Crystal record: NbMo (R-3m)

The starting structure is that of Mo (Fm-3m), with half of the Mo replaced by Nb in one ordered arrangement.

Method
We optimised the atoms and lattice with plane-wave PBEsol in our DFT code, keeping the symmetry. For comparison we relaxed it with r2SCAN+SOC (our DFT code), the machine-learned potential MACE-MPA-0 and PW91 (VASP).

Computing times, on virtual CPUs of a shared Intel Xeon (Granite Rapids) server
Method | k-points | One run
PBEsol (our DFT code) | 14×14×14 | 31 s on 1 CPU
PW91 (VASP) | 14×14×14 | not given
r2SCAN+SOC (our DFT code) | 14×14×14 | 2.1 min on 2 CPUs
MACE-MPA-0 | n/a | under 1 s on 1 CPU
One run is the wall time to compute the 2-atom cell from scratch, at fixed geometry with those k-points, plus any analysis of its bands, orbitals and charges, which differs between methods.

A machine-learned potential finds that this structure, once disturbed, distorts and gains at least 327 meV per atom. The density of states is a broadened average over interpolated bands, and can be 20% or more from the value at the Fermi level itself. PBEsol: This metal's shear constants change too much with the k-mesh or smearing to give. The Fermi velocity is from interpolated bands, which at times puts it 10 to 20% too low.

Properties
Property | PBEsol | r2SCAN+SOC | MACE-MPA-0 | PW91
Formation energy (eV/atom) | 0.268 | n/a | 0.238 | 0.259
Volume per atom (Å³) | 16.77 | 17.20 | 17.24 | 17.51
Density of states at E_F (states/eV per atom) | 0.89 | 0.86 | n/a | 0.93
Mean Fermi velocity (10⁵ m/s) | 5.9 | 6.0 | n/a | 5.7

It has no band gap in PBEsol, and the states at the Fermi level are mainly Mo d and Nb d.

Experiment
A sample of this composition has been made, with a cell that fits Im-3m (Goud, 2023).

Stability
At 0 K, MACE-MPA-0 finds it unstable against strain. In PBEsol another structure, of space group Pm-3m, lies 398 meV/atom lower.

Structure
The crystal is trigonal (R-3m). Its primitive cell in fractional coordinates:
a, b, c = 3.073, 3.073, 4.468 Å; α, β, γ = 110.12°, 110.12°, 60°
Nb 0 0 0
Mo 0.5 0.5 0.5